Computed properties of Zr2ZnN (Cmcm)

The starting structure is a calculated one, made by putting other elements into a structure from the Materials Project or the Crystallography Open Database and relaxing it with the learned potential PET-OMat.

The DFT code relaxed the cell in r2SCAN, with the DFT code's soft PAW datasets, plane waves to 500 eV, Gaussian smearing of 0.1 eV. A copy was also relaxed with the hybrid HSE06, PBEsol and the machine-learned potential MACE-MPA-0.

Computing times, on virtual CPUs of a shared Intel Xeon server
Method | k-points | One run
r2SCAN | 11×8×11 | 3.2 min on 1 CPU
PBEsol | 11×8×11 | 2.1 min on 1 CPU
r2SCAN (second run) | 11×8×11 | 2.4 min on 2 CPUs
HSE06 | 9×7×9 | 88 s on 8 CPUs
MACE-MPA-0 | n/a | under 1 s on 1 CPU
One run is the wall time to compute the 8-atom cell from scratch, at fixed geometry with those k-points, plus any analysis of its bands, orbitals and charges, which differs between methods.

HSE06 tends to make a metal's bands too wide and its moments too large, so a GGA is often nearer to measurement. The density of states is a broadened average over interpolated bands, and can be 20% or more from the value at the Fermi level itself.

Property | r2SCAN | HSE06 | PBEsol | MACE-MPA-0
Formation energy (eV/atom) | −1.155 | −1.112 | −1.148 | −1.045
Volume per atom (Å³) | 15.61 | 15.62 | 15.21 | 15.72
Bulk modulus (GPa) | 149 | n/a | 153 | 138
Density of states at E_F (states/eV per atom) | 0.45 | 0.36 | 0.49 | n/a
Shear modulus (GPa) | 95 | n/a | 87 | 75
Debye temperature from elasticity (K) | 487 | n/a | 465 | 436

It has no band gap in r2SCAN, and the states at the Fermi level are mainly Zr d. It has none in HSE06 either.

At 0 K, PBEsol finds no imaginary vibration at the zone centre, though MACE-MPA-0 finds it unstable, with imaginary vibration in a supercell of 64 atoms (down to 29i cm⁻¹).

data_Zr2ZnN
_symmetry_space_group_name_H-M 'Cmcm'
_symmetry_Int_Tables_number 63
_cell_length_a 3.285
_cell_length_b 17.115
_cell_length_c 4.441
_cell_angle_alpha 90
_cell_angle_beta 90
_cell_angle_gamma 90
loop_
_atom_site_label
_atom_site_fract_x
_atom_site_fract_y
_atom_site_fract_z
N1 0 0.3024 0.25
Zn1 0 0.539 0.25
Zr1 0 0.106 0.75
Zr2 0 0.7101 0.25